Relaxed structures: Cu2CdSiS2Te2

In Cu2CdSiS2Te2, one Te atom in 8 was replaced by Sb or Bi. All runs used one cell of 32 atoms, in which the atoms and the lattice relaxed.

Sb substituting for Te in Cu2CdSiS2Te2 (Fmm2), 1 in 8, relaxed in r2SCAN:
32
Lattice="0 8.2928 0.0003 8.0872 -4.1462 5.5594 8.0872 -4.1466 -5.5597" pbc="T T T"
Te 8.086 -2.251 -3.972
Te 8.025 2.214 -3.969
Si 4.044 0.044 -2.375
Si 12.131 0.017 -2.358
Cd 4.044 4.074 -2.354
Cd 12.131 -4.107 -2.298
Cd 8.052 -0.028 -2.311
Si 8.064 4.142 -2.333
S 9.82 -4.165 -1.052
S 14.442 -4.165 -1.052
S 10.382 0.024 -1.067
S 13.879 0.024 -1.067
S 2.305 -0.005 -1.024
S 5.782 -0.005 -1.024
S 1.734 4.157 -1.012
S 6.353 4.157 -1.012
Cu 14.132 -6.215 0.023
Cu 6.093 -2.064 0.032
Cu 10.147 -2.074 -0.036
Cu 14.115 -2.074 -0.036
Cu 2.021 2.068 -0.006
Cu 6.067 2.068 -0.006
Cu 10.13 2.077 0.023
Cu 1.994 6.229 0.032
Sb 12.131 -2.204 1.535
Te 12.131 -6.07 1.63
Te 8.149 -1.932 1.59
Te 8.088 1.895 1.588
Te 4.044 2.252 1.582
Te 4.044 6.095 1.589
Si 8.11 -0.004 3.226
Cd 8.122 4.119 3.248

Sb substituting for Te in Cu2CdSiS2Te2 (Fmm2), 1 in 8, relaxed in PBEsol:
32
Lattice="0 8.1951 0.0011 7.9752 -4.0968 5.55 7.9752 -4.0983 -5.5511" pbc="T T T"
Te 7.975 -2.218 -3.976
Te 7.901 2.171 -3.973
Si 3.988 0.047 -2.377
Si 11.963 0.02 -2.36
Cd 11.963 -4.056 -2.287
Cd 7.941 -0.033 -2.303
Cd 3.988 4.021 -2.328
Si 7.95 4.088 -2.333
S 9.701 -4.115 -1.027
S 14.224 -4.115 -1.027
S 2.256 -0.006 -1.002
S 5.719 -0.006 -1.002
S 10.219 0.029 -1.047
S 13.707 0.029 -1.047
S 1.731 4.109 -0.985
S 6.245 4.109 -0.985
Cu 10.005 -2.045 -0.071
Cu 13.921 -2.045 -0.071
Cu 13.933 -6.141 0.015
Cu 6.016 -2.039 0.026
Cu 1.993 2.044 -0.017
Cu 5.982 2.044 -0.017
Cu 9.993 2.054 0.016
Cu 1.959 6.156 0.027
Sb 11.963 -2.162 1.519
Te 11.963 -6.016 1.625
Te 8.049 -1.926 1.577
Te 7.975 1.881 1.575
Te 3.988 2.215 1.57
Te 3.988 6.041 1.576
Si 8 -0.008 3.217
Cd 8.009 4.065 3.248

Sb substituting for Te in Cu2CdSiS2Te2 (Fmm2), 1 in 8, relaxed in HSE06:
32
Lattice="0 8.3591 -0.0001 8.0443 -4.1796 5.6194 8.0443 -4.1795 -5.6193" pbc="T T T"
Te 8.044 -2.289 -3.982
Te 7.951 2.245 -3.975
Cd 12.066 -4.139 -2.375
Si 4.022 0.04 -2.382
Cd 8.004 -0.034 -2.371
Si 12.066 0.021 -2.387
Cd 4.022 4.132 -2.404
Si 8.021 4.175 -2.356
S 9.775 -4.202 -1.086
S 14.358 -4.202 -1.086
S 10.328 0.025 -1.1
S 13.805 0.025 -1.1
S 2.291 -0.008 -1.044
S 5.753 -0.008 -1.044
S 1.721 4.192 -1.034
S 6.324 4.192 -1.034
Cu 10.111 -2.093 -0.061
Cu 14.021 -2.093 -0.061
Cu 14.054 -6.269 0.028
Cu 6.08 -2.082 0.045
Cu 2.009 2.085 -0.006
Cu 6.036 2.085 -0.006
Cu 10.079 2.09 0.028
Cu 1.965 6.277 0.045
Sb 12.066 -2.227 1.597
Te 8.138 -1.935 1.644
Te 8.044 1.89 1.637
Te 4.022 2.292 1.626
Te 4.022 6.129 1.629
Te 12.066 -6.094 1.681
Cd 8.084 4.145 3.248
Si 8.068 -0.004 3.263

Bi substituting for Te in Cu2CdSiS2Te2 (Fmm2), 1 in 8, relaxed in r2SCAN:
32
Lattice="0 8.3041 -0.0016 8.1 -4.1531 5.573 8.1 -4.151 -5.5714" pbc="T T T"
Te 8.093 -2.266 -3.977
Te 8.027 2.202 -3.964
Si 4.05 0.049 -2.358
Si 12.15 0.021 -2.37
Cd 12.15 -4.12 -2.313
Cd 8.044 -0.048 -2.309
Cd 4.05 4.112 -2.308
Si 8.066 4.139 -2.338
S 9.832 -4.17 -1.066
S 14.468 -4.17 -1.066
S 10.396 0.049 -1.081
S 13.904 0.049 -1.081
S 2.308 -0.019 -1.004
S 5.791 -0.019 -1.004
S 1.727 4.153 -0.993
S 6.373 4.153 -0.993
Cu 10.063 -2.048 -0.135
Cu 14.237 -2.048 -0.135
Cu 14.146 -6.208 0.037
Cu 2.021 2.058 0.006
Cu 6.079 2.058 0.006
Cu 10.154 2.096 0.035
Cu 1.985 6.227 0.049
Cu 6.115 -2.077 0.05
Bi 12.15 -2.163 1.479
Te 8.173 -1.951 1.609
Te 8.106 1.885 1.594
Te 4.05 2.253 1.59
Te 4.05 6.098 1.586
Te 12.15 -6.073 1.654
Si 8.134 -0.015 3.235
Cd 8.156 4.103 3.262

Bi substituting for Te in Cu2CdSiS2Te2 (Fmm2), 1 in 8, relaxed in PBEsol:
32
Lattice="0 8.2072 0.0015 7.9889 -4.1026 5.561 7.9889 -4.1046 -5.5624" pbc="T T T"
Te 7.984 -2.237 -3.983
Te 7.904 2.153 -3.963
Si 11.983 0.026 -2.372
Si 3.994 0.054 -2.361
Cd 11.983 -4.072 -2.299
Cd 7.935 -0.063 -2.298
Cd 3.994 4.05 -2.285
Si 7.951 4.082 -2.337
S 10.234 0.062 -1.06
S 13.733 0.062 -1.06
S 9.713 -4.118 -1.043
S 14.254 -4.118 -1.043
S 2.261 -0.019 -0.981
S 5.728 -0.019 -0.981
S 1.726 4.106 -0.965
S 6.263 4.106 -0.965
Cu 9.915 -2.014 -0.171
Cu 14.052 -2.014 -0.171
Cu 13.948 -6.127 0.031
Cu 6.04 -2.052 0.044
Cu 1.997 2.036 -0.005
Cu 5.992 2.036 -0.005
Cu 10.019 2.08 0.032
Cu 1.949 6.155 0.046
Bi 11.983 -2.128 1.453
Te 8.074 -1.95 1.598
Te 7.993 1.867 1.579
Te 3.994 2.217 1.581
Te 3.994 6.047 1.573
Te 11.983 -6.02 1.652
Si 8.027 -0.021 3.224
Cd 8.042 4.042 3.265

Bi substituting for Te in Cu2CdSiS2Te2 (Fmm2), 1 in 8, relaxed in HSE06:
32
Lattice="0 8.3743 -0.0024 8.0599 -4.1888 5.6303 8.0599 -4.1856 -5.6279" pbc="T T T"
Te 8.057 -2.3 -3.983
Te 7.948 2.24 -3.97
Cd 12.09 -4.154 -2.391
Si 4.03 0.042 -2.364
Cd 7.998 -0.045 -2.37
Si 12.09 0.026 -2.398
Cd 4.03 4.164 -2.358
Si 8.026 4.176 -2.359
S 9.791 -4.214 -1.098
S 14.389 -4.214 -1.098
S 10.346 0.046 -1.113
S 13.834 0.046 -1.113
S 2.295 -0.021 -1.022
S 5.765 -0.021 -1.022
S 1.714 4.194 -1.016
S 6.346 4.194 -1.016
Cu 10.029 -2.074 -0.167
Cu 14.151 -2.074 -0.167
Cu 14.074 -6.269 0.049
Cu 2.011 2.078 0.004
Cu 6.049 2.078 0.004
Cu 10.105 2.105 0.046
Cu 6.106 -2.094 0.068
Cu 1.954 6.28 0.066
Bi 12.09 -2.198 1.54
Te 8.063 1.885 1.645
Te 4.03 2.295 1.632
Te 4.03 6.134 1.623
Te 12.09 -6.106 1.708
Te 8.172 -1.949 1.661
Si 8.093 -0.013 3.271
Cd 8.122 4.14 3.258
